Relaxed structures: Fe2CoNi

A uniaxial stress strained Fe2CoNi along [110]. Positive strain is tensile. The atoms and the rest of the lattice relaxed, so that the only stress is the imposed one.

Fe2CoNi (I-4m2), -2.4% uniaxial strain along [110], spin-polarized, relaxed in PBEsol (VASP):
{"group": "F222", "cell": {"a": 4.785, "b": 4.899, "c": 7.304}, "sites": [["Co", "4a", 0, 0, 0], ["Fe", "4b", 0, 0, 0.5], ["Fe", "4c", 0.25, 0.25, 0.25], ["Ni", "4d", 0.25, 0.25, 0.75]]}

Fe2CoNi (I-4m2), -1.2% uniaxial strain along [110], spin-polarized, relaxed in PBEsol (VASP):
{"group": "F222", "cell": {"a": 4.843, "b": 4.9, "c": 7.254}, "sites": [["Co", "4a", 0, 0, 0], ["Fe", "4b", 0, 0, 0.5], ["Fe", "4c", 0.25, 0.25, 0.25], ["Ni", "4d", 0.25, 0.25, 0.75]]}

Fe2CoNi (I-4m2), +1.2% uniaxial strain along [110], spin-polarized, relaxed in PBEsol (VASP):
{"group": "F222", "cell": {"a": 4.907, "b": 4.961, "c": 7.14}, "sites": [["Co", "4a", 0, 0, 0], ["Fe", "4b", 0, 0, 0.5], ["Fe", "4d", 0.25, 0.25, 0.75], ["Ni", "4c", 0.25, 0.25, 0.25]]}

Fe2CoNi (I-4m2), +2.4% uniaxial strain along [110], spin-polarized, relaxed in PBEsol (VASP):
{"group": "F222", "cell": {"a": 4.914, "b": 5.02, "c": 7.076}, "sites": [["Co", "4a", 0, 0, 0], ["Fe", "4b", 0, 0, 0.5], ["Fe", "4d", 0.25, 0.25, 0.75], ["Ni", "4c", 0.25, 0.25, 0.25]]}

Fe2CoNi (I-4m2), +2.4% uniaxial strain along [110], other dimensions held, spin-polarized, relaxed in PBEsol (VASP):
{"group": "F222", "cell": {"a": 4.902, "b": 5.02, "c": 7.2}, "sites": [["Co", "4a", 0, 0, 0], ["Fe", "4b", 0, 0, 0.5], ["Fe", "4d", 0.25, 0.25, 0.75], ["Ni", "4c", 0.25, 0.25, 0.25]]}
